YAg5Sb (P4/mmm)

This crystal was derived from YPd5Sb (P4/mmm) by replacing Pd by Ag.

Method
Our DFT code relaxed the cell in PBEsol, with our DFT code's soft PAW datasets, plane waves to 420 eV, Gaussian smearing of 0.1 eV. A copy was also relaxed with the hybrid HSE06 (our DFT code), the machine-learned potential SevenNet-0 and r2SCAN (GPAW).

Computing times, on virtual CPUs of a shared AMD EPYC server
Method | k-points | One run
PBEsol (our DFT code) | 9×9×5 | 42 s on 1 CPU
r2SCAN (GPAW) | 9×9×5 | not given
v2-sregTM (VASP) | 9×9×5 | not given
sX-LDA (VASP) | 8×8×4 | not given
HSE06 (our DFT code) | 7×7×4 | 45 s on 6 CPUs
SevenNet-0 | n/a | under 1 s on 1 CPU
One run is the wall time to compute the 7-atom cell from scratch, at fixed geometry with those k-points, plus any analysis of its bands, orbitals and charges, which differs between methods. sX-LDA (VASP) takes its exact exchange from every second k-point along each axis.

PBEsol: This metal's shear constants change too much with the k-mesh or smearing to give. HSE06 tends to make a metal's bands too wide and its moments too large, so a GGA is often nearer to measurement. The density of states is a broadened average over interpolated bands, and can be 20% or more from the value at the Fermi level itself.

Structure
data_YAg5Sb
_symmetry_space_group_name_H-M 'P4/mmm'
_symmetry_Int_Tables_number 123
_cell_length_a 4.364
_cell_length_b 4.364
_cell_length_c 7.724
_cell_angle_alpha 90
_cell_angle_beta 90
_cell_angle_gamma 90
loop_
_atom_site_label
_atom_site_fract_x
_atom_site_fract_y
_atom_site_fract_z
Y1 0 0 0
Ag1 0.5 0.5 0
Ag2 0 0.5 0.2666
Sb1 0.5 0.5 0.5

Stability
At 0 K, SevenNet-0 finds no imaginary vibration in a supercell of 28 atoms.

Properties
Formation energy (eV/atom): PBEsol gives 0.008, HSE06 gives 0.007, SevenNet-0 gives −0.075, r2SCAN gives 0.016
Volume per atom (Å³): PBEsol gives 21.02, HSE06 gives 22.29, SevenNet-0 gives 22.13, r2SCAN gives 21.84
Bulk modulus (GPa): HSE06 gives 65, SevenNet-0 gives 66
Density of states at E_F (states/eV per atom): PBEsol gives 0.52, HSE06 gives 0.35, r2SCAN gives 0.48
Highest phonon at Γ (cm⁻¹): PBEsol gives 171, HSE06 gives 157, SevenNet-0 gives 155

It has no band gap in PBEsol. It has none in sX-LDA or HSE06 either.